Relaxed structures: ZnSnAs2

In ZnSnAs2, one As atom in 16 was replaced by Si, Ge or Se. All runs used one cell of 32 atoms, in which the atoms and the lattice relaxed.

Si substituting for As in ZnSnAs2 (I-42d), 1 in 16, relaxed in r2SCAN:
32
Lattice="-5.8362 -5.8513 0.0052 -5.8362 5.8513 0.0052 0.0103 5.8513 -11.8051" pbc="T T T"
As -7.162 1.448 -10.331
As -10.343 4.366 -10.32
As -4.518 4.388 -10.341
As -7.145 7.326 -10.317
Zn -5.83 2.91 -8.868
Sn -2.912 5.838 -8.853
Sn -8.754 5.852 -8.856
Zn -5.832 8.787 -8.829
As -4.371 1.601 -7.374
As -7.283 4.248 -7.393
As -1.458 4.248 -7.355
As -4.371 7.439 -7.374
Sn -5.824 0.001 -5.887
Zn -8.746 2.936 -5.914
Zn -2.912 2.91 -5.881
Sn -5.83 5.838 -5.895
As -4.235 -1.485 -4.423
As -1.579 1.448 -4.418
As -7.433 1.475 -4.426
As -4.223 4.388 -4.408
Sn -5.885 -2.876 -2.914
Zn -8.71 -0.009 -2.929
Zn -2.929 -0.004 -2.949
Sn -5.824 2.917 -2.933
Si -7.294 -1.267 -1.469
As -10.218 1.321 -1.489
As -7.294 4.523 -1.469
As -4.37 1.321 -1.45
Sn -8.703 -2.876 -0.024
Zn -11.659 -0.004 0.011
Zn -5.878 -0.009 -0.009
Sn -8.764 2.917 -0.006

Si substituting for As in ZnSnAs2 (I-42d), 1 in 16, relaxed in PBEsol:
32
Lattice="-5.8108 -5.8269 0.0042 -5.8108 5.8269 0.0042 0.0084 5.8269 -11.7665" pbc="T T T"
As -7.119 1.442 -10.301
As -10.313 4.345 -10.291
As -4.515 4.369 -10.309
As -7.1 7.297 -10.285
Zn -5.806 2.896 -8.841
Sn -8.718 5.827 -8.832
Sn -2.899 5.812 -8.825
Zn -5.808 8.751 -8.799
As -4.353 1.608 -7.351
As -7.253 4.216 -7.373
As -4.353 7.421 -7.351
As -1.453 4.216 -7.329
Sn -5.799 0 -5.866
Zn -8.708 2.924 -5.898
Zn -2.9 2.896 -5.86
Sn -5.806 5.812 -5.876
As -4.204 -1.482 -4.406
As -1.586 1.442 -4.4
As -7.417 1.47 -4.413
As -4.191 4.369 -4.393
Sn -5.864 -2.861 -2.899
Zn -8.676 -0.007 -2.925
Zn -2.919 -0.004 -2.94
Sn -5.799 2.904 -2.922
Si -7.262 -1.24 -1.466
As -10.175 1.301 -1.489
As -7.262 4.52 -1.466
As -4.35 1.301 -1.442
Sn -8.661 -2.861 -0.032
Zn -11.606 -0.004 0.009
Zn -5.849 -0.007 -0.006
Sn -8.726 2.904 -0.009

Ge substituting for As in ZnSnAs2 (I-42d), 1 in 16, relaxed in r2SCAN:
32
Lattice="-5.8442 -5.8552 0.0064 -5.8442 5.8552 0.0064 0.0128 5.8552 -11.8228" pbc="T T T"
Zn -11.665 5.845 -11.805
Zn -5.832 5.882 -11.785
As -7.173 1.44 -10.341
As -10.362 4.363 -10.328
As -4.514 4.381 -10.346
As -7.161 7.339 -10.32
Zn -5.838 2.902 -8.88
Sn -2.91 5.835 -8.858
Sn -8.769 5.851 -8.87
Zn -5.842 8.794 -8.829
As -4.375 1.597 -7.384
As -7.292 4.248 -7.414
As -1.458 4.248 -7.355
As -4.375 7.438 -7.384
Sn -5.825 -0.004 -5.893
Zn -8.753 2.939 -5.934
Zn -2.913 2.902 -5.889
Sn -5.84 5.835 -5.911
As -4.232 -1.492 -4.435
As -1.577 1.44 -4.428
As -7.434 1.484 -4.443
As -4.236 4.381 -4.422
Zn -8.762 0.027 -2.977
Zn -2.93 -0.01 -2.957
Sn -5.889 -2.883 -2.931
Sn -5.833 2.919 -2.932
Ge -7.304 -1.223 -1.47
As -10.239 1.322 -1.483
As -4.369 1.322 -1.456
As -7.304 4.525 -1.47
Sn -8.718 -2.883 -0.009
Sn -8.774 2.919 -0.008

Ge substituting for As in ZnSnAs2 (I-42d), 1 in 16, relaxed in PBEsol:
32
Lattice="-5.8192 -5.8313 0.0057 -5.8192 5.8313 0.0057 0.0113 5.8313 -11.7844" pbc="T T T"
Zn -11.614 5.82 -11.768
Zn -5.804 5.862 -11.741
As -7.132 1.433 -10.312
As -10.332 4.341 -10.298
As -4.511 4.36 -10.314
As -7.117 7.314 -10.285
Zn -5.814 2.886 -8.854
Sn -8.734 5.827 -8.845
Sn -2.898 5.808 -8.83
Zn -5.818 8.76 -8.797
As -4.357 1.604 -7.361
As -7.261 4.217 -7.396
As -4.357 7.419 -7.361
As -1.453 4.217 -7.326
Sn -5.8 -0.004 -5.871
Zn -8.716 2.929 -5.92
Zn -2.9 2.886 -5.868
Sn -5.817 5.808 -5.892
As -4.201 -1.49 -4.418
As -1.583 1.433 -4.41
As -7.417 1.482 -4.431
As -4.204 4.36 -4.408
Zn -8.73 0.03 -2.975
Sn -5.868 -2.867 -2.915
Zn -2.92 -0.011 -2.948
Sn -5.808 2.906 -2.921
Ge -7.273 -1.191 -1.466
As -10.197 1.302 -1.483
As -7.273 4.522 -1.466
As -4.348 1.302 -1.449
Sn -8.677 -2.868 -0.017
Sn -8.737 2.906 -0.011

Se substituting for As in ZnSnAs2 (I-42d), 1 in 16, relaxed in r2SCAN:
32
Lattice="-5.8931 -5.8917 0.0052 -5.8931 5.8917 0.0052 0.0104 5.8917 -11.7927" pbc="T T T"
Sn -2.926 2.956 -11.784
Zn -0.013 5.895 -11.788
Zn -5.849 5.954 -11.746
Sn -3.022 8.804 -11.728
As -7.229 1.472 -10.305
As -10.484 4.448 -10.274
As -4.561 4.412 -10.322
As -7.234 7.366 -10.296
Zn -5.887 2.941 -8.841
Sn -8.834 5.887 -8.817
Sn -2.947 5.882 -8.841
Zn -5.894 8.825 -8.821
As -4.413 1.616 -7.367
As -7.35 4.271 -7.368
As -1.476 4.271 -7.365
As -4.413 7.494 -7.367
Sn -5.886 -0.005 -5.911
Zn -8.825 2.934 -5.907
Zn -2.94 2.941 -5.892
Sn -5.879 5.882 -5.892
As -4.236 -1.444 -4.454
As -7.486 1.474 -4.432
As -1.598 1.472 -4.428
As -4.265 4.412 -4.411
Sn -5.804 -2.979 -3.006
Zn -2.92 0.003 -2.951
Zn -8.87 0.062 -2.982
Sn -5.9 2.956 -2.949
Se -7.365 -1.355 -1.468
As -4.435 1.323 -1.504
As -7.365 4.558 -1.468
As -10.295 1.323 -1.431

Se substituting for As in ZnSnAs2 (I-42d), 1 in 16, relaxed in PBEsol:
32
Lattice="-5.8716 -5.8713 0.0024 -5.8716 5.8713 0.0024 0.0049 5.8713 -11.738" pbc="T T T"
Sn -2.922 2.947 -11.728
Zn -5.841 5.922 -11.705
Zn -0.022 5.876 -11.736
Sn -3.019 8.767 -11.669
As -7.189 1.47 -10.257
As -4.566 4.398 -10.275
As -7.197 7.337 -10.255
As -10.46 4.44 -10.234
Zn -5.87 2.936 -8.796
Sn -8.801 5.867 -8.776
Sn -2.944 5.865 -8.804
Zn -5.872 8.793 -8.793
As -4.401 1.625 -7.334
As -7.329 4.243 -7.326
As -1.472 4.243 -7.343
As -4.401 7.488 -7.334
Sn -5.872 -0.004 -5.89
Zn -8.8 2.922 -5.873
Zn -2.931 2.936 -5.872
Sn -5.857 5.865 -5.865
As -4.213 -1.431 -4.432
As -7.476 1.466 -4.411
As -1.613 1.47 -4.412
As -4.235 4.398 -4.393
Sn -5.782 -2.975 -3
Zn -8.832 0.051 -2.961
Zn -2.908 0.005 -2.935
Sn -5.879 2.947 -2.941
Se -7.339 -1.356 -1.464
As -4.418 1.307 -1.501
As -7.339 4.555 -1.464
As -10.26 1.307 -1.427
